Co6In2CN (Fm-3m)

This crystal was derived from Sc3InN (Pm-3m) by replacing Sc by Co, then replacing 50% of the N by C in an ordered pattern.

Method
r2SCAN: meta-GGA DFT (our DFT code), gave the structure
PBEsol: plane-wave DFT (our DFT code), relaxed for itself

Computing times, on virtual CPUs of a shared AMD EPYC server
Method | k-points | One run
r2SCAN (our DFT code) | 7×7×7 | 54 s on 1 CPU
r2SCAN (GPAW) | 7×7×7 | not given
PBEsol (our DFT code) | 7×7×7 | 34 s on 1 CPU
r2SCAN+rVV10 (our DFT code) | 7×7×7 | 54 s on 2 CPUs
PBEsol+DMFT (w2dynamics) | 14×14×14 | not given
One run is the wall time to compute the 10-atom cell from scratch, at fixed geometry with those k-points, plus any analysis of its bands, orbitals and charges, which differs between methods. DMFT's k-points and times are for primitive cells, which can have fewer atoms, and one run covers its bands and all the iterations of its loop.

r2SCAN tends to overstate a metal's moments. The formation energy's elemental references include diamond-cubic C. Bulk Co6In2CN was computed with parallel spins. At its relaxed geometry under PBEsol, the lower of two antiparallel starts ends within 15 meV per magnetic atom, so the true order is left open. That test may not hold for r2SCAN, which finds much larger moments.

Structure
The crystal is cubic (Fm-3m). Its primitive cell in POSCAR format:
Co6In2CN
1.0
3.8318 0 3.8318
0 3.8318 3.8318
0 -3.8318 3.8318
C N Co In
1 1 6 2
Direct
0.5 0.25 0.75
0.5 0.75 0.25
0.9992 0.5004 0.0004
0.0008 0.9996 0.4996
0.5 0.9996 0.0004
0.5 0.5004 0.4996
0.5 0.9996 0.4996
0.5 0.5004 0.0004
0 0 0
0 0.5 0.5

Stability
At 0 K, r2SCAN finds no imaginary vibration at the zone centre. Its r2SCAN energy of mixing from Co3InN and Co3InC in the Pm-3m structure is −34 meV/atom.

Properties
Method | Formation energy (eV/atom) | Spin moment per atom (μB) | Volume per atom (Å³) | Bulk modulus (GPa)
r2SCAN | 0.014 | 0.70 | 11.25 | n/a
PBEsol | −0.094 | 0.43 | 10.90 | 228

It has no band gap in r2SCAN, and the states at the Fermi level are mainly Co d. GAM in the program VASP disagrees on the formation energy, giving 0.245 eV/atom. The hybrid HSE06 in our DFT code has no result, as its electronic state failed the program's own checks. The hybrid HSE06 in the program VASP has no result, as it failed a test of convergence. Dynamical mean-field theory (PBEsol+DMFT in w2dynamics; U = 8.1 eV and J = 0.88 eV on Co d; a static U of 6 eV on N p) describes the paramagnet at 600 K. Such results depend on U and J, and some true Mott insulators stay metals. The paramagnet is a Fermi liquid. It has a mass enhancement of 2.0 and no large unscreened d moment.